CdN6 (P21/c)

This crystal was derived from ZnN6 (P21/c) by replacing Zn by Cd.

Structure relaxed by rev-vdW-DF2 in the program VASP. Also run on that structure: the hybrid HSE06+D3(BJ) (VASP). Relaxed separately: the machine-learned potential PET-OMat-S+D3(BJ).

Computing times, on virtual CPUs of a shared Intel Xeon server
Method | k-points | One run
rev-vdW-DF2 (VASP) | 6×1×3 | 3.8 min on 8 CPUs
r2SCAN+D3(BJ) (VASP) | 6×1×3 | 6 min on 8 CPUs
HSE06+D3(BJ) (VASP) | 4×1×2 | 7.4 min on 16 CPUs
PET-OMat-S+D3(BJ) | n/a | under 1 s on 1 CPU
One run is the wall time to compute the 28-atom cell from scratch, at fixed geometry with those k-points, plus any analysis of its bands, orbitals and charges, which differs between methods.

An atom moved by 1.0 Å as the cell relaxed, so its bonds may not be those that it was built with. The relaxed crystal lies within 0.1 Å of the higher symmetry Pnma. In a test of crystals so near a higher symmetry, about one in twenty had stopped over 1 meV per atom short of its minimum. The last rev-vdW-DF2 run on this cell left a force of 0.17 eV/Å, so it isn't at rest in the electronic state that this run found.

{"space_group": "P21/c (No. 14)", "abc_angstrom": [3.679, 16.755, 7.657], "angles": [90, 118.68, 90], "sites": [["N", "4e", 0.0757, 0.5169, 0.3258], ["N", "4e", 0.0819, 0.7112, 0.3237], ["N", "4e", 0.0087, 0.774, 0.2521], ["N", "4e", 0.2407, 0.0785, 0.4921], ["N", "4e", 0.0692, 0.3395, 0.3243], ["N", "4e", 0.0856, 0.0489, 0.3364], ["Cd", "4e", 0.6215, 0.4131, 0.3763]]}

Cd has 6 N at 2.24 to 2.58 Å.

At 0 K, PET-OMat-S+D3(BJ) finds it unstable, with imaginary vibration at the zone centre (down to 30i cm⁻¹). In rev-vdW-DF2 it is unstable against its elements.

Band gap (eV): rev-vdW-DF2 gives 2.86, HSE06+D3(BJ) gives 4.15
Formation energy (eV/atom): rev-vdW-DF2 gives 0.421, PET-OMat-S+D3(BJ) gives 0.316
Volume per atom (Å³): rev-vdW-DF2 gives 14.79, PET-OMat-S+D3(BJ) gives 15.33
Harmonic-mean electron mass (m_e): rev-vdW-DF2 gives 3.880
Harmonic-mean hole mass (m_e): rev-vdW-DF2 gives 1.75

In rev-vdW-DF2 the gap is nearly direct; the valence edge is mainly N p; the conduction edge is mainly N p and Cd s.